Orthorhombic CaGeTe2 from first principles

CaGeTe2 was derived from CaGeTe2 (R-3m) by rearranging the Ca and Ge atoms into a pattern of space group Imma.

Method
We optimised the atoms and lattice with plane-wave HSE06 in VASP, keeping the symmetry. For comparison we relaxed it with r2SCAN (VASP) and the machine-learned potential PET-OMAD-S.

Computing times, on virtual CPUs of a shared AMD EPYC server
Method | k-points | One run
HSE06 (VASP) | 2×2×2 | 12 min on 16 CPUs
r2SCAN (VASP) | 4×4×4 | 3.6 min on 12 CPUs
PET-OMAD-S | n/a | under 1 s on 1 CPU
One run is the wall time to compute the 16-atom cell from scratch, at fixed geometry with those k-points, plus any analysis of its bands, orbitals and charges, which differs between methods. Semilocal runs correct the energies, forces and stresses of HSE06 (VASP) for a coarse k-mesh, and a single run's time leaves them out.

A machine-learned potential finds that this structure, once disturbed, distorts and gains at least 15 meV per atom. Spin-orbit coupling is left out of the properties listed below, though the crystal holds Te. The HSE06 k-mesh is coarse, which can put its gap about 0.05 eV off.

Structure
The crystal is orthorhombic (Imma). Its primitive cell in fractional coordinates:
a, b, c = 8.765, 8.744, 8.765 Å; α, β, γ = 119.92°, 60.18°, 119.92°
Ca 0 0 0
Ca 0 0.5 0
Ca 0.5 0 0
Ca 0 0.5 0.5
Ge 0.5 0.5 0
Ge 0 0 0.5
Ge 0.5 0 0.5
Ge 0.5 0.5 0.5
Te 0.7436 0.2436 0.7436
Te 0.7436 0.7436 0.7436
Te 0.2623 0.25 0.7377
Te 0.262 0.75 0.738
Te 0.2564 0.7564 0.2564
Te 0.2564 0.2564 0.2564
Te 0.7377 0.75 0.2623
Te 0.738 0.25 0.262

Properties
Property | Method and value
Band gap (eV) | HSE06 gives 1.19, r2SCAN gives 0.91
Formation energy (eV/atom) | HSE06 gives −0.871, r2SCAN gives −0.895, PET-OMAD-S gives −0.812
Volume per atom (Å³) | HSE06 gives 29.76, r2SCAN gives 29.98, PET-OMAD-S gives 28.75
Bulk modulus (GPa) | PET-OMAD-S gives 45

In HSE06 the gap is direct in this ordered cell; the valence edge is mainly Te p and Ge s; the conduction edge is mainly Ge p.

Stability
At 0 K, PET-OMAD-S finds it unstable, with imaginary vibration at the zone centre (down to 89i cm⁻¹). In HSE06 another ordering, of space group P4/mmm, lies 8 meV/atom lower.